Orthorhombic PbSO4 from first principles

PbSO4 was derived from CdSO4 (Pmn21) by replacing Cd by Pb.

We optimised the atoms and lattice with plane-wave PBE in our DFT code, keeping the symmetry. We then ran the hybrid HSE06@PBE (GPAW) on the result. For comparison we relaxed it with the machine-learned potential SevenNet-0.

Computing times, on virtual CPUs of a shared Intel Xeon (Granite Rapids) server
Method | k-points | One run
PBE (our DFT code) | 4×5×5 | 36 s on 1 CPU
rSCAN (VASP) | 4×5×5 | not given
HSE06@PBE (GPAW) | 2×3×3 | not given
SevenNet-0 | n/a | under 1 s on 1 CPU
One run is the wall time to compute the 12-atom cell from scratch, at fixed geometry with those k-points, plus any analysis of its bands, orbitals and charges, which differs between methods.

The HSE06@PBE k-mesh misses a band edge, which was reached by a step of 0.50 eV along the PBE bands. Spin-orbit coupling is left out of the properties listed below, though the crystal holds Pb. The formation energy's elemental references include the S8 molecule.

The crystal is orthorhombic (Pmn21). Its primitive cell in fractional coordinates:
a, b, c = 7.436, 5.049, 5.054 Å; α, β, γ = 90°, 90°, 90°
O 0.1613 0.1831 0.6062
O 0.3387 0.8169 0.1062
O 0.6613 0.8169 0.1062
O 0.8387 0.1831 0.6062
O 0 0.6047 0.6858
O 0.5 0.3953 0.1858
O 0 0.2754 0.0253
O 0.5 0.7246 0.5253
S 0.5 0.6878 0.2305
S 0 0.3122 0.7305
Pb 0.5 0.1677 0.7415
Pb 0 0.8323 0.2415

Property | Method and value
Band gap (eV) | PBE gives 4.06, HSE06@PBE gives 5.44
Formation energy (eV/atom) | PBE gives −1.432, SevenNet-0 gives −1.491
Volume per atom (Å³) | PBE gives 15.81, SevenNet-0 gives 15.69
Bulk modulus (GPa) | PBE gives 31, SevenNet-0 gives 38

In PBE the gap is nearly direct; the valence edge is mainly O p; the conduction edge is mainly Pb p. Local-orbital vdW-DF in the program SIESTA has no result, as its relaxation didn't settle in 14 steps. r2SCAN in our DFT code has no result, as its relaxation didn't settle in 14 steps.

A sample of this composition has been made, with a cell that fits Pnma (Antao, 2012).

At 0 K, PBE finds no imaginary vibration at the zone centre.